Monoclinic Rb2Ag2SiGeO6 from first principles

Rb2Ag2SiGeO6 was modelled from KAgSiO3 (C2/c; itself made from KNaTiO3 by substitution) by replacing 50% of the Si by Ge in an ordered pattern, then replacing K by Rb.

How was it computed?
PBEsol: plane-wave DFT, gave the structure
HSE06: hybrid DFT, at the PBEsol geometry
MACE-MPA-0+D3(BJ): machine-learned potential, relaxed for itself

Computing times, on virtual CPUs of a shared Intel Xeon (Granite Rapids) server
Method | k-points | One run
PBEsol | 5×5×5 | 2.2 min on 1 CPU
r2SCAN | 5×5×5 | 89 s on 1 CPU
HSE06 | 3×3×3 | 5.6 min on 1 CPU
MACE-MPA-0+D3(BJ) | n/a | under 1 s on 1 CPU
One run is the wall time to compute the 12-atom cell from scratch, at fixed geometry with those k-points, plus any analysis of its bands, orbitals and charges, which differs between methods.

Where are the atoms?
The crystal is monoclinic (C2). Its primitive cell in extended XYZ format, in Å:
12
Lattice="-3.0523 6.178 -0.4197 -3.0523 -6.178 -0.4197 0.0207 0 5.2239" pbc="T T T"
O -5.036 -0.337 1.395
O -5.003 0.408 4.112
O -1.058 -0.337 0.377
O -1.071 0.408 2.884
O -3.047 -3.972 0.886
O -3.037 3.844 3.498
Ge -3.037 5.555 3.498
Si -3.047 -5.567 0.886
Rb -3.047 3.02 0.886
Rb -3.037 -3.088 3.498
Ag -3.047 -0.469 0.886
Ag -3.037 0.535 3.498

What is known of its stability?
At 0 K, PBEsol finds no imaginary vibration at the zone centre.

What does the calculation predict?
Property | Method and value
Band gap (eV) | PBEsol gives 1.42, HSE06 gives 2.82
Formation energy (eV/atom) | PBEsol gives −1.550, MACE-MPA-0+D3(BJ) gives −1.680
Volume per atom (Å³) | PBEsol gives 16.41, MACE-MPA-0+D3(BJ) gives 16.21
Bulk modulus (GPa) | MACE-MPA-0+D3(BJ) gives 30
Harmonic-mean electron mass (m_e) | PBEsol gives 0.415

In PBEsol the gap is indirect; the valence edge is mainly Ag d and O p.